Relaxed structures: Fe7Co

In Fe7Co, one Co atom in 4 was replaced by Ni, Ga or Au. All runs used one cell of 32 atoms, in which the atoms and the lattice relaxed.

Ga substituting for Co in Fe7Co (Im-3m), 1 in 4, spin-polarized, relaxed in PBE (VASP):
{"group": "Fm-3m", "cell": {"a": 11.383}, "sites": [["Co", "4b", 0, 0, 0.5], ["Co", "8c", 0.25, 0.25, 0.25], ["Fe", "24d", 0, 0.25, 0.25], ["Fe", "24e", 0, 0, 0.248], ["Fe", "32f", 0.1245, 0.1245, 0.3755], ["Fe", "32f", 0.1273, 0.1273, 0.1273], ["Ga", "4a", 0, 0, 0]]}

Au substituting for Co in Fe7Co (Im-3m), 1 in 4, spin-polarized, relaxed in PBE (VASP):
{"group": "Fm-3m", "cell": {"a": 11.471}, "sites": [["Au", "4a", 0, 0, 0], ["Co", "4b", 0, 0, 0.5], ["Co", "8c", 0.25, 0.25, 0.25], ["Fe", "24d", 0, 0.25, 0.25], ["Fe", "24e", 0, 0, 0.2503], ["Fe", "32f", 0.1242, 0.1242, 0.3758], ["Fe", "32f", 0.1298, 0.1298, 0.1298]]}
